Relaxed structures: ZnSe2O5

One point defect at a time was put into ZnSe2O5: O vacancy (site 2 of 3); Se vacancy. The perfect cell has 32 atoms. Its lattice was held, and the atoms relaxed.

ZnSe2O5 (Pbcn), relaxed in PBEsol:
{"group": "Pbcn", "cell": {"a": 6.805, "b": 10.436, "c": 6.014}, "sites": [["O", "4c", 0, 0.4338, 0.25], ["O", "8d", 0.1559, 0.0656, 0.5443], ["O", "8d", 0.1989, 0.2104, 0.1639], ["Se", "8d", 0.1336, 0.3453, 0.0294], ["Zn", "4c", 0, 0.061, 0.25]]}

A neutral O vacancy (site 2 of 3) in ZnSe2O5 (Pbcn), 32-atom cell, relaxed in PBEsol:
31
Lattice="0 0 6.0144 6.805 0 0 0 10.4365 0" pbc="T T T"
Se 0.883 3.655 0.201
O 2.262 4.696 0.258
Se 2.485 8.754 0.293
O 0.967 9.662 0.335
O 1.386 2.258 0.977
Zn 0.025 0.581 1.5
Zn 3.527 5.757 1.543
O 3.501 9.778 1.458
O 6.777 4.53 1.557
O 4.701 7.41 1.949
O 5.497 2.151 2.059
O 4.437 4.443 2.768
Se 4.299 8.825 2.819
O 5.759 9.706 2.765
Se 5.907 3.558 2.877
Se 0.929 6.871 3.11
Se 2.497 1.65 3.188
O 2.355 5.918 3.204
O 1.087 0.684 3.267
O 2.018 3.04 4.028
O 1.347 8.217 4.017
O 6.729 5.937 4.334
O 3.438 0.728 4.466
Zn 3.37 4.572 4.527
Zn 0.045 9.807 4.54
O 5.414 8.26 5.027
O 4.727 3.055 5.103
O 5.781 0.731 5.724
O 4.472 5.892 5.737
Se 4.314 1.593 5.842
Se 5.894 6.851 5.772

A neutral Se vacancy in ZnSe2O5 (Pbcn), 32-atom cell, spin-polarized, relaxed in PBEsol:
31
Lattice="0 0 6.0144 6.805 0 0 0 10.4365 0" pbc="T T T"
Se 0.881 3.54 0.107
Se 5.654 7.01 0.062
O 2.238 4.593 0.178
O 1.023 9.829 0.369
O 1.407 2.182 0.947
O 6.744 4.433 1.414
Zn 3.4 5.644 1.454
Zn 0.012 0.58 1.554
O 0.988 7.325 1.649
O 3.655 9.973 1.564
O 4.689 7.378 1.664
O 5.524 2.087 2.085
Se 4.356 8.949 2.642
O 4.449 4.382 2.68
Se 5.943 3.56 2.802
O 5.953 9.591 2.771
Se 2.547 1.588 3.176
O 2.535 5.925 3.218
Se 1.144 6.922 3.233
O 1.128 0.659 3.315
O 6.728 6.05 3.93
O 2.086 3.001 3.998
O 1.524 8.228 4.175
O 3.502 0.682 4.455
Zn 3.429 4.543 4.484
Zn 0.151 9.704 4.594
O 4.742 3.051 5.1
O 5.406 8.422 5.233
O 5.866 0.799 5.668
O 4.329 5.966 5.696
Se 4.354 1.566 5.824
